Relaxed structures: Rb2MoHgF6

In Rb2MoHgF6, every Mo atom was replaced by Mn, Ru or W. Each began in the structure of Rb2MoHgF6, and the atoms and the lattice relaxed within its symmetry.

Rb2MoHgF6 (Fm-3m), spin-polarized, unstable to distortion according to a learned potential, relaxed in PBEsol (VASP):
{"group": "Fm-3m", "cell": {"a": 9.595}, "sites": [["F", "24e", 0, 0, 0.2038], ["Hg", "4b", 0, 0, 0.5], ["Mo", "4a", 0, 0, 0], ["Rb", "8c", 0.25, 0.25, 0.25]]}

Rb2MnHgF6 (Fm-3m), spin-polarized, relaxed in PBEsol (VASP):
{"group": "Fm-3m", "cell": {"a": 8.749}, "sites": [["F", "24e", 0, 0, 0.2298], ["Hg", "4b", 0, 0, 0.5], ["Mn", "4a", 0, 0, 0], ["Rb", "8c", 0.25, 0.25, 0.25]]}

Rb2RuHgF6 (Fm-3m), spin-polarized, unstable to distortion according to a learned potential, relaxed in PBEsol (VASP):
{"group": "Fm-3m", "cell": {"a": 9.422}, "sites": [["F", "24e", 0, 0, 0.2048], ["Hg", "4b", 0, 0, 0.5], ["Rb", "8c", 0.25, 0.25, 0.25], ["Ru", "4a", 0, 0, 0]]}
